Relaxed structures: CrF2

Films of CrF2 with (001) faces were cut to different thicknesses. Each has the bulk's composition, and bare surfaces. The in-plane lattice was held at the bulk's, and all atoms relaxed.

CrF2 (P21/c), spin-polarized, relaxed in PBEsol (Quantum ESPRESSO):
{"group": "P2_1/c", "cell": {"a": 3.559, "b": 4.641, "c": 5.467, "beta": 120.79}, "sites": [["Cr", "2a", 0, 0, 0], ["F", "4e", 0.2424, 0.1968, 0.7914]]}

CrF2 (P21/c), spin-polarized, relaxed in PBE (SIESTA):
{"group": "P2_1/c", "cell": {"a": 3.641, "b": 4.695, "c": 5.533, "beta": 120.36}, "sites": [["Cr", "2a", 0, 0, 0], ["F", "4e", 0.2391, 0.1959, 0.7898]]}

The (001) surface of CrF2 (P21/c), 4.7 Å film, spin-polarized, relaxed in PBEsol (Quantum ESPRESSO):
6
Lattice="3.5604 0 0 0 4.6407 0 0 0 17.3188" pbc="T T F"
F 3.274 2.302 6.842
Cr 1.425 2.3 7.721
F 1.49 0.039 8.004
F 2.681 2.359 9.315
Cr 2.746 4.62 9.598
F 0.897 4.623 10.477

The (001) surface of CrF2 (P21/c), 4.7 Å film, spin-polarized, relaxed in PBE (SIESTA):
6
Lattice="3.6431 0 0 0 4.6909 0 0 0 17.3188" pbc="T T F"
F 3.434 2.343 6.803
Cr 1.55 2.342 7.638
F 1.587 0.007 7.977
F 2.681 2.352 9.341
Cr 2.718 4.687 9.681
F 0.833 4.688 10.516

The (001) surface of CrF2 (P21/c), 7.1 Å film, spin-polarized, relaxed in PBEsol (Quantum ESPRESSO):
9
Lattice="3.5604 0 0 0 4.6407 0 0 0 19.6711" pbc="T T F"
F 3.234 2.875 6.601
Cr 1.392 2.345 7.413
F 2.835 1.391 8.482
F 1.233 3.805 8.913
Cr 2.781 0 9.836
F 0.768 0.835 10.758
F 2.727 3.25 11.189
Cr 0.609 2.295 12.258
F 2.327 1.766 13.07

The (001) surface of CrF2 (P21/c), 7.1 Å film, spin-polarized, relaxed in PBE (SIESTA):
9
Lattice="3.6431 0 0 0 4.6909 0 0 0 19.6711" pbc="T T F"
F 3.5 2.898 6.497
Cr 1.561 2.4 7.356
F 2.942 1.398 8.451
F 1.342 3.836 8.849
Cr 2.845 0 9.836
F 0.706 0.855 10.822
F 2.749 3.293 11.22
Cr 0.486 2.291 12.315
F 2.19 1.793 13.174

The (001) surface of CrF2 (P21/c), 9.4 Å film, spin-polarized, relaxed in PBEsol (Quantum ESPRESSO):
12
Lattice="3.5604 0 0 0 4.6407 0 0 0 22.0235" pbc="T T F"
F 3.143 2.939 6.636
Cr 1.321 2.399 7.427
F 2.79 1.424 8.489
F 1.19 3.859 8.981
Cr 2.769 0.028 9.832
F 0.675 0.953 10.818
F 2.716 3.273 11.206
Cr 0.622 2.349 12.191
F 2.201 1.539 13.042
F 0.601 3.745 13.535
Cr 2.071 0.078 14.596
F 0.249 0.618 15.387

The (001) surface of CrF2 (P21/c), 9.4 Å film, spin-polarized, relaxed in PBE (SIESTA):
12
Lattice="3.6431 0 0 0 4.6909 0 0 0 22.0235" pbc="T T F"
F 3.489 2.971 6.497
Cr 1.553 2.453 7.34
F 2.932 1.425 8.415
F 1.35 3.861 8.869
Cr 2.856 0.045 9.817
F 0.681 0.972 10.815
F 2.789 3.318 11.209
Cr 0.614 2.391 12.206
F 2.12 1.516 13.154
F 0.538 3.77 13.609
Cr 1.917 0.107 14.684
F 3.625 0.625 15.526

The (001) surface of CrF2 (P21/c), 11.8 Å film, spin-polarized, relaxed in PBEsol (Quantum ESPRESSO):
15
Lattice="3.5604 0 0 0 4.6407 0 0 0 24.3759" pbc="T T F"
F 3.128 2.899 6.642
Cr 1.309 2.357 7.43
F 2.783 1.38 8.491
F 1.182 3.816 8.992
Cr 2.769 4.623 9.832
F 0.662 0.911 10.831
F 2.715 3.228 11.215
Cr 0.611 2.32 12.188
F 2.066 1.412 13.161
F 0.56 3.729 13.545
Cr 2.013 0.018 14.544
F 0.039 0.824 15.383
F 1.999 3.261 15.885
Cr 3.473 2.284 16.946
F 1.654 1.742 17.734

The (001) surface of CrF2 (P21/c), 11.8 Å film, spin-polarized, relaxed in PBE (SIESTA):
15
Lattice="3.6431 0 0 0 4.6909 0 0 0 24.3759" pbc="T T F"
F 3.501 2.917 6.477
Cr 1.567 2.403 7.32
F 2.948 1.38 8.402
F 1.363 3.814 8.85
Cr 2.873 4.685 9.798
F 0.689 0.917 10.809
F 2.804 3.264 11.191
Cr 0.625 2.345 12.188
F 2.088 1.427 13.185
F 0.561 3.774 13.567
Cr 2.02 0.006 14.578
F 3.53 0.877 15.525
F 1.945 3.311 15.974
Cr 3.325 2.288 17.055
F 1.392 1.774 17.899
